Relaxed structures: Zr3In

Superlattices of Zr3In and Zr3Cd were built with (111) interfaces. Each has n planes of In and then n of Cd, and n was varied. Each stands free: its atoms and lattice relaxed, so the two kinds of layer share one in-plane lattice. The two pure crystals are given unstrained, in the same structure.

Zr3In (Pm-3n), relaxed in PBEsol (Quantum ESPRESSO):
{"group": "Pm-3n", "cell": {"a": 5.571}, "sites": [["In", "2a", 0, 0, 0], ["Zr", "6c", 0, 0.5, 0.25]]}

Zr6CdIn (Pm-3), 1 + 1 superlattice, relaxed in PBEsol (Quantum ESPRESSO):
{"group": "Pm-3", "cell": {"a": 5.552}, "sites": [["Cd", "1a", 0, 0, 0], ["In", "1b", 0.5, 0.5, 0.5], ["Zr", "6f", 0, 0.5, 0.249]]}

Zr6CdIn (F4132), 2 + 2 superlattice, relaxed in PBEsol (Quantum ESPRESSO):
{"group": "F4_132", "cell": {"a": 11.106}, "sites": [["Cd", "8b", 0, 0, 0.5], ["In", "8a", 0, 0, 0], ["Zr", "48g", 0.0005, 0.125, 0.7495]]}

Zr3Cd (Pm-3n), relaxed in r2SCAN (VASP):
{"group": "Pm-3n", "cell": {"a": 5.614}, "sites": [["Cd", "2a", 0, 0, 0], ["Zr", "6c", 0, 0.5, 0.25]]}

Zr3Cd (Pm-3n), relaxed in PBEsol (Quantum ESPRESSO):
{"group": "Pm-3n", "cell": {"a": 5.538}, "sites": [["Cd", "2a", 0, 0, 0], ["Zr", "6c", 0, 0.5, 0.25]]}
